Relaxed structures: NiFe

Films of NiFe were cut with (110) or (101) faces. Each has the bulk's composition, and bare surfaces. Indices refer to the conventional cell of the ordered crystal (P4/mmm). On the cubic axes of the simpler crystal in which Fe and Ni aren't told apart, (110) is of the type {100} and (101) is of the type {111}. The in-plane lattice was held at the bulk's, and all atoms relaxed.

The (101) surface of NiFe (P4/mmm), 10.1 Å film, spin-polarized, relaxed in PBEsol:
10
Lattice="4.3088 0 0 0 2.4663 0 0 0 21.0924" pbc="T T F"
Fe 2.946 0 6.517
Ni 0.789 1.233 6.536
Fe 1.48 0 8.517
Ni 3.631 1.233 8.518
Fe 0.074 0 10.546
Ni 2.228 1.233 10.546
Fe 2.976 0 12.576
Ni 0.826 1.233 12.575
Fe 1.51 0 14.576
Ni 3.667 1.233 14.557
